Relaxed structures: CaCo2As2

In CaCo2As2, every Co atom was replaced by Ni or Ir. Each began in the structure of CaCo2As2, and the atoms and the lattice relaxed within its symmetry.

CaNi2As2 (I4/mmm), relaxed in r2SCAN (VASP):
{"group": "I4/mmm", "cell": {"a": 4.056, "c": 9.949}, "sites": [["As", "4e", 0, 0, 0.3677], ["Ca", "2a", 0, 0, 0], ["Ni", "4d", 0, 0.5, 0.25]]}

CaIr2As2 (I4/mmm), unstable to distortion according to a learned potential, relaxed in PBEsol (Quantum ESPRESSO):
{"group": "I4/mmm", "cell": {"a": 4.024, "c": 11.553}, "sites": [["As", "4e", 0, 0, 0.3724], ["Ca", "2a", 0, 0, 0], ["Ir", "4d", 0, 0.5, 0.25]]}

CaIr2As2 (I4/mmm), held on the lattice of CaCo2As2, relaxed in r2SCAN (VASP):
{"group": "I4/mmm", "cell": {"a": 4.009, "c": 10.103}, "sites": [["As", "4e", 0, 0, 0.3839], ["Ca", "2a", 0, 0, 0], ["Ir", "4d", 0, 0.5, 0.25]]}

CaIr2As2 (I4/mmm), held on the lattice of CaCo2As2, relaxed in PBEsol (Quantum ESPRESSO):
{"group": "I4/mmm", "cell": {"a": 3.954, "c": 10.083}, "sites": [["As", "4e", 0, 0, 0.3851], ["Ca", "2a", 0, 0, 0], ["Ir", "4d", 0, 0.5, 0.25]]}
